Relaxed structures: Co3Ni2Si5

In Co3Ni2Si5, every Ni atom was replaced by Pd, Ir or Pt. Each began in the structure of Co3Ni2Si5, and the atoms and the lattice relaxed within its symmetry.

Co3Ni2Si5 (P4/mmm), spin-polarized, relaxed in PBEsol:
{"group": "P4/mmm", "cell": {"a": 2.769, "c": 13.844}, "sites": [["Co", "1a", 0, 0, 0], ["Co", "2g", 0, 0, 0.1975], ["Ni", "2g", 0, 0, 0.3989], ["Si", "1d", 0.5, 0.5, 0.5], ["Si", "2h", 0.5, 0.5, 0.0986], ["Si", "2h", 0.5, 0.5, 0.2943]]}

Co3Ni2Si5 (P4/mmm), spin-polarized, relaxed in r2SCAN+rVV10:
{"group": "P4/mmm", "cell": {"a": 2.726, "c": 14.258}, "sites": [["Co", "1a", 0, 0, 0], ["Co", "2g", 0, 0, 0.196], ["Ni", "2g", 0, 0, 0.3986], ["Si", "1d", 0.5, 0.5, 0.5], ["Si", "2h", 0.5, 0.5, 0.0982], ["Si", "2h", 0.5, 0.5, 0.2953]]}

Co3Ni2Si5 (P4/mmm), spin-polarized, relaxed in HSE06:
{"group": "P4/mmm", "cell": {"a": 2.759, "c": 14.01}, "sites": [["Co", "1a", 0, 0, 0], ["Co", "2g", 0, 0, 0.1964], ["Ni", "2g", 0, 0, 0.3986], ["Si", "1d", 0.5, 0.5, 0.5], ["Si", "2h", 0.5, 0.5, 0.0984], ["Si", "2h", 0.5, 0.5, 0.2965]]}

Co3Pd2Si5 (P4/mmm), unstable to distortion according to a learned potential, relaxed in PBEsol:
{"group": "P4/mmm", "cell": {"a": 2.8, "c": 14.951}, "sites": [["Co", "1a", 0, 0, 0], ["Co", "2g", 0, 0, 0.1791], ["Pd", "2g", 0, 0, 0.3861], ["Si", "1d", 0.5, 0.5, 0.5], ["Si", "2h", 0.5, 0.5, 0.0893], ["Si", "2h", 0.5, 0.5, 0.2688]]}

Co3Pd2Si5 (P4/mmm), unstable to distortion according to a learned potential, relaxed in r2SCAN+rVV10:
{"group": "P4/mmm", "cell": {"a": 2.781, "c": 15.091}, "sites": [["Co", "1a", 0, 0, 0], ["Co", "2g", 0, 0, 0.1772], ["Pd", "2g", 0, 0, 0.3857], ["Si", "1d", 0.5, 0.5, 0.5], ["Si", "2h", 0.5, 0.5, 0.0886], ["Si", "2h", 0.5, 0.5, 0.2668]]}

Co3Ir2Si5 (P4/mmm), spin-polarized, unstable to distortion according to a learned potential, relaxed in PBEsol:
{"group": "P4/mmm", "cell": {"a": 2.782, "c": 14.848}, "sites": [["Co", "1a", 0, 0, 0], ["Co", "2g", 0, 0, 0.1824], ["Ir", "2g", 0, 0, 0.387], ["Si", "1d", 0.5, 0.5, 0.5], ["Si", "2h", 0.5, 0.5, 0.0907], ["Si", "2h", 0.5, 0.5, 0.2743]]}

Co3Ir2Si5 (P4/mmm), spin-polarized, unstable to distortion according to a learned potential, relaxed in r2SCAN+rVV10:
{"group": "P4/mmm", "cell": {"a": 2.758, "c": 15.119}, "sites": [["Co", "1a", 0, 0, 0], ["Co", "2g", 0, 0, 0.1818], ["Ir", "2g", 0, 0, 0.3877], ["Si", "1d", 0.5, 0.5, 0.5], ["Si", "2h", 0.5, 0.5, 0.0916], ["Si", "2h", 0.5, 0.5, 0.2764]]}

Co3Pt2Si5 (P4/mmm), unstable to distortion according to a learned potential, relaxed in PBEsol:
{"group": "P4/mmm", "cell": {"a": 2.856, "c": 14.596}, "sites": [["Co", "1a", 0, 0, 0], ["Co", "2g", 0, 0, 0.1807], ["Pt", "2g", 0, 0, 0.3784], ["Si", "1d", 0.5, 0.5, 0.5], ["Si", "2h", 0.5, 0.5, 0.0894], ["Si", "2h", 0.5, 0.5, 0.2677]]}

Co3Pt2Si5 (P4/mmm), unstable to distortion according to a learned potential, relaxed in r2SCAN+rVV10:
{"group": "P4/mmm", "cell": {"a": 2.86, "c": 14.487}, "sites": [["Co", "1a", 0, 0, 0], ["Co", "2g", 0, 0, 0.1805], ["Pt", "2g", 0, 0, 0.3759], ["Si", "1d", 0.5, 0.5, 0.5], ["Si", "2h", 0.5, 0.5, 0.0891], ["Si", "2h", 0.5, 0.5, 0.2662]]}

Co3Pt2Si5 (P4/mmm), unstable to distortion according to a learned potential, relaxed in HSE06:
{"group": "P4/mmm", "cell": {"a": 2.886, "c": 14.2}, "sites": [["Co", "1a", 0, 0, 0], ["Co", "2g", 0, 0, 0.1809], ["Pt", "2g", 0, 0, 0.3737], ["Si", "1d", 0.5, 0.5, 0.5], ["Si", "2h", 0.5, 0.5, 0.0887], ["Si", "2h", 0.5, 0.5, 0.2655]]}

Co3Pd2Si5 (P4/mmm), held on the lattice of Co3Ni2Si5, relaxed in r2SCAN:
{"group": "P4/mmm", "cell": {"a": 2.734, "c": 14.277}, "sites": [["Co", "1a", 0, 0, 0], ["Co", "2g", 0, 0, 0.1803], ["Pd", "2g", 0, 0, 0.3853], ["Si", "1d", 0.5, 0.5, 0.5], ["Si", "2h", 0.5, 0.5, 0.0897], ["Si", "2h", 0.5, 0.5, 0.269]]}

Co3Pd2Si5 (P4/mmm), held on the lattice of Co3Ni2Si5, relaxed in PBEsol:
{"group": "P4/mmm", "cell": {"a": 2.769, "c": 13.843}, "sites": [["Co", "1a", 0, 0, 0], ["Co", "2g", 0, 0, 0.1834], ["Pd", "2g", 0, 0, 0.3854], ["Si", "1d", 0.5, 0.5, 0.5], ["Si", "2h", 0.5, 0.5, 0.0907], ["Si", "2h", 0.5, 0.5, 0.2714]]}

Co3Pd2Si5 (P4/mmm), held on the lattice of Co3Ni2Si5, relaxed in r2SCAN+rVV10:
{"group": "P4/mmm", "cell": {"a": 2.727, "c": 14.256}, "sites": [["Co", "1a", 0, 0, 0], ["Co", "2g", 0, 0, 0.1804], ["Pd", "2g", 0, 0, 0.3853], ["Si", "1d", 0.5, 0.5, 0.5], ["Si", "2h", 0.5, 0.5, 0.0898], ["Si", "2h", 0.5, 0.5, 0.2692]]}
